Relaxed structures: SrCuAgGeSSe3

In SrCuAgGeSSe3, every Ge atom was replaced by Si, Sn or Pb. Each began in the structure of SrCuAgGeSSe3, and the atoms and the lattice relaxed within its symmetry.

SrCuAgGeSSe3 (P1), relaxed in r2SCAN:
8
Lattice="6.2672 -0.1174 -0.1114 -2.5846 5.7787 0.1074 -2.3354 -2.503 5.3266" pbc="T T T"
Cu 0.021 -0.012 0.033
Se 2.54 -0.125 0.747
Ge 0.965 3.523 1.048
S 3.192 3.727 1.046
Ag -1.787 1.383 1.849
Se 0.239 2.479 3.045
Sr 0.98 -0.642 3.581
Se -2.124 -0.297 4.548

SrCuAgGeSSe3 (P1), relaxed in PBEsol:
8
Lattice="6.1704 -0.1002 -0.1125 -2.53 5.7237 0.0972 -2.3083 -2.4972 5.2544" pbc="T T T"
Cu 0.042 -0.023 0.05
Se 2.488 -0.095 0.774
S 3.193 3.677 1.026
Ge 0.955 3.482 1.057
Ag 4.45 1.347 1.57
Se 0.231 2.433 3.061
Sr 0.923 -0.661 3.523
Se -2.131 -0.325 4.474

SrCuAgSiSSe3 (P1), relaxed in PBEsol:
8
Lattice="6.1074 -0.0968 -0.1255 -2.5014 5.6712 0.1348 -2.297 -2.4454 5.2152" pbc="T T T"
Cu 0.033 -0.012 0.038
Se 2.485 -0.157 0.746
S 3.084 3.644 1.047
Si 0.952 3.452 1.064
Ag 4.377 1.347 1.596
Se 0.281 2.439 3
Sr 0.911 -0.649 3.495
Se -2.103 -0.223 4.495

SrCuAgSnSSe3 (P1), relaxed in PBEsol:
8
Lattice="6.3231 -0.1375 -0.0614 -2.6255 5.805 0.0577 -2.3059 -2.5308 5.3466" pbc="T T T"
Cu 0.086 -0.03 0.072
Se 2.529 0.022 0.877
Sn 0.961 3.518 1.094
S 3.388 3.708 1.061
Ag 4.643 1.345 1.501
Se 0.107 2.388 3.214
Sr 0.951 -0.69 3.609
Se -2.186 -0.426 4.467

SrCuAgPbSSe3 (P1), relaxed in PBEsol:
8
Lattice="6.3616 -0.1542 -0.0736 -2.6555 5.9134 0.0043 -2.3264 -2.6237 5.3205" pbc="T T T"
Se 2.472 0.123 0.899
S 3.566 3.755 1.002
Pb 0.978 3.611 1.095
Ag 4.708 1.364 1.34
Se -0.016 2.357 3.289
Sr 0.921 -0.699 3.597
Se -2.282 -0.59 4.388
Cu -4.85 3.193 5.317

SrCuAgSiSSe3 (P1), held on the lattice of SrCuAgGeSSe3, relaxed in r2SCAN:
8
Lattice="6.2675 -0.1175 -0.1109 -2.5848 5.7789 0.1066 -2.3351 -2.5035 5.3264" pbc="T T T"
Cu 0.006 -0.011 0.033
Se 2.573 -0.198 0.744
Si 0.973 3.524 1.046
S 3.106 3.724 1.042
Ag -1.794 1.376 1.86
Se 0.27 2.512 2.977
Sr 0.989 -0.637 3.585
Se -2.097 -0.257 4.609

SrCuAgSiSSe3 (P1), held on the lattice of SrCuAgGeSSe3, relaxed in PBEsol:
8
Lattice="6.1688 -0.0993 -0.1119 -2.5285 5.7228 0.0971 -2.3076 -2.4972 5.2553" pbc="T T T"
Cu -2.483 5.689 0.151
Se 2.525 -0.175 0.773
S 3.103 3.673 1.036
Si 0.961 3.476 1.067
Ag 4.439 1.375 1.534
Se 0.263 2.464 3.003
Sr 0.923 -0.657 3.519
Se -2.108 -0.288 4.555
